Relaxed structures: SnSi7

In SnSi7, one Si atom in 28 (site 1 of 3) was replaced by P or Co. All runs used one cell of 32 atoms, in which the atoms and the lattice relaxed.

P substituting for Si (site 1 of 3) in SnSi7 (I-42m), 1 in 28, relaxed in r2SCAN (VASP):
{"group": "I-4", "cell": {"a": 7.917, "c": 21.949}, "sites": [["P", "2c", 0, 0.5, 0.25], ["Si", "2a", 0, 0, 0], ["Si", "2b", 0, 0, 0.5], ["Si", "2d", 0, 0.5, 0.75], ["Si", "4e", 0, 0, 0.2489], ["Si", "4f", 0, 0.5, 0.5021], ["Si", "8g", 0.0159, 0.2505, 0.3079], ["Si", "8g", 0.0169, 0.7486, 0.0586], ["Si", "8g", 0.0172, 0.7531, 0.5608], ["Si", "8g", 0.0176, 0.2501, 0.8095], ["Si", "8g", 0.247, 0.7482, 0.1257], ["Sn", "8g", 0.2476, 0.2503, 0.1255]]}

P substituting for Si (site 1 of 3) in SnSi7 (I-42m), 1 in 28, relaxed in PBEsol (VASP):
{"group": "I-4", "cell": {"a": 7.911, "c": 21.873}, "sites": [["P", "2c", 0, 0.5, 0.25], ["Si", "2a", 0, 0, 0], ["Si", "2b", 0, 0, 0.5], ["Si", "2d", 0, 0.5, 0.75], ["Si", "4e", 0, 0, 0.2488], ["Si", "4f", 0, 0.5, 0.5025], ["Si", "8g", 0.0157, 0.2509, 0.3078], ["Si", "8g", 0.017, 0.7483, 0.0583], ["Si", "8g", 0.0174, 0.7535, 0.561], ["Si", "8g", 0.0177, 0.2501, 0.8095], ["Si", "8g", 0.2465, 0.7479, 0.1257], ["Sn", "8g", 0.2473, 0.2504, 0.1255]]}

Co substituting for Si (site 1 of 3) in SnSi7 (I-42m), 1 in 28, spin-polarized, relaxed in r2SCAN (VASP):
{"group": "I-4", "cell": {"a": 7.893, "c": 22.007}, "sites": [["Co", "2c", 0, 0.5, 0.25], ["Si", "2a", 0, 0, 0], ["Si", "2b", 0, 0, 0.5], ["Si", "2d", 0, 0.5, 0.75], ["Si", "4e", 0, 0, 0.2494], ["Si", "4f", 0, 0.5, 0.5014], ["Si", "8g", 0.0157, 0.7523, 0.5607], ["Si", "8g", 0.016, 0.2498, 0.8098], ["Si", "8g", 0.017, 0.7487, 0.0594], ["Si", "8g", 0.0193, 0.2579, 0.3044], ["Si", "8g", 0.2471, 0.2509, 0.3739], ["Sn", "8g", 0.2451, 0.747, 0.3732]]}

Co substituting for Si (site 1 of 3) in SnSi7 (I-42m), 1 in 28, spin-polarized, relaxed in PBEsol (VASP):
{"group": "I-4", "cell": {"a": 7.88, "c": 21.894}, "sites": [["Co", "2c", 0, 0.5, 0.25], ["Si", "2a", 0, 0, 0], ["Si", "2b", 0, 0, 0.5], ["Si", "2d", 0, 0.5, 0.75], ["Si", "4e", 0, 0, 0.2501], ["Si", "4f", 0, 0.5, 0.5021], ["Si", "8g", 0.0157, 0.7531, 0.5611], ["Si", "8g", 0.0162, 0.2492, 0.8096], ["Si", "8g", 0.0166, 0.7482, 0.0591], ["Si", "8g", 0.0201, 0.2627, 0.3031], ["Si", "8g", 0.2462, 0.2519, 0.3738], ["Sn", "8g", 0.2438, 0.7464, 0.3727]]}
